Crystal record: Cd3Hg3S2Te4 (P3m1)

This crystal was built from Cd3Zn3S2Te4 (P3m1; itself made from CdTe by substitution) by replacing Zn by Hg.

How was it computed?
We optimised the atoms and lattice with plane-wave PBEsol in VASP, keeping the symmetry. We then ran the hybrid r2SCANh (VASP) on the result. For comparison we relaxed it with the machine-learned potential PET-OMat-S.

Computing times, on virtual CPUs of a shared AMD EPYC server
Method | k-points | One run
PBEsol (VASP) | 7×7×1 | 3 min on 1 CPU
r2SCAN (VASP) | 7×7×1 | 3.6 min on 4 CPUs
SCAN+rVV10 (VASP) | 7×7×1 | 5.1 min on 12 CPUs
r2SCANh (VASP) | 4×4×1 | 7.9 min on 16 CPUs
PET-OMat-S | n/a | under 1 s on 1 CPU
One run is the wall time to compute the 12-atom cell from scratch, at fixed geometry with those k-points, plus any analysis of its bands, orbitals and charges, which differs between methods.

Spin-orbit coupling is left out of the properties listed below, though the crystal holds Hg and Te. The formation energy's elemental references include the S8 molecule. r2SCANh is a global hybrid on r2SCAN.

Where are the atoms?
data_Cd3Hg3S2Te4
_symmetry_space_group_name_H-M 'P3m1'
_symmetry_Int_Tables_number 156
_cell_length_a 4.447
_cell_length_b 4.447
_cell_length_c 21.876
_cell_angle_alpha 90
_cell_angle_beta 90
_cell_angle_gamma 120
loop_
_atom_site_label
_atom_site_fract_x
_atom_site_fract_y
_atom_site_fract_z
S1 0.3333 0.6667 0.2935
S2 0 0 0.7932
Hg1 0.3333 0.6667 0.5
Hg2 0 0 0.6769
Hg3 0.3333 0.6667 0.8242
Cd1 0 0 0.0014
Cd2 0.3333 0.6667 0.178
Cd3 0 0 0.3215
Te1 0 0 0.1295
Te2 0 0 0.4509
Te3 0.3333 0.6667 0.6277
Te4 0.3333 0.6667 0.9534

What does the calculation predict?
Method | Band gap (eV) | Formation energy (eV/atom) | Volume per atom (Å³) | Bulk modulus (GPa)
PBEsol | 0.00 | −0.263 | 31.22 | 45
r2SCANh | 0.19 | n/a | n/a | n/a
PET-OMat-S | n/a | −0.298 | 33.17 | 38

It has no band gap in PBEsol. The hybrid HSE06 in the program VASP has no result, as it failed a test of convergence.

What is known of its stability?
At 0 K, PBEsol finds no imaginary vibration at the zone centre.